Relaxed structures: CoNi2Si6

In CoNi2Si6, every Ni atom was replaced by Ru, Pd, Ir or Pt. Each began in the structure of CoNi2Si6, and the atoms and the lattice relaxed within its symmetry.

CoPd2Si6 (P-3m1), relaxed in PBE (VASP):
{"group": "P-3m1", "cell": {"a": 3.929, "c": 10.102}, "sites": [["Co", "1a", 0, 0, 0], ["Pd", "2d", "1/3", "2/3", 0.6728], ["Si", "2c", 0, 0, 0.2251], ["Si", "2d", "1/3", "2/3", 0.4238], ["Si", "2d", "1/3", "2/3", 0.9284]]}

CoIr2Si6 (P-3m1), relaxed in PBE (VASP):
{"group": "P-3m1", "cell": {"a": 3.953, "c": 9.779}, "sites": [["Co", "1a", 0, 0, 0], ["Ir", "2d", "1/3", "2/3", 0.6734], ["Si", "2c", 0, 0, 0.2338], ["Si", "2d", "1/3", "2/3", 0.4195], ["Si", "2d", "1/3", "2/3", 0.9296]]}

CoPt2Si6 (P-3m1), relaxed in PBE (VASP):
{"group": "P-3m1", "cell": {"a": 3.959, "c": 10.02}, "sites": [["Co", "1a", 0, 0, 0], ["Pt", "2d", "1/3", "2/3", 0.6712], ["Si", "2c", 0, 0, 0.227], ["Si", "2d", "1/3", "2/3", 0.4188], ["Si", "2d", "1/3", "2/3", 0.9302]]}

CoRu2Si6 (P-3m1), held on the lattice of CoNi2Si6, relaxed in PBE (VASP):
{"group": "P-3m1", "cell": {"a": 3.803, "c": 9.414}, "sites": [["Co", "1a", 0, 0, 0], ["Ru", "2d", "1/3", "2/3", 0.6768], ["Si", "2c", 0, 0, 0.2332], ["Si", "2d", "1/3", "2/3", 0.4246], ["Si", "2d", "1/3", "2/3", 0.9309]]}
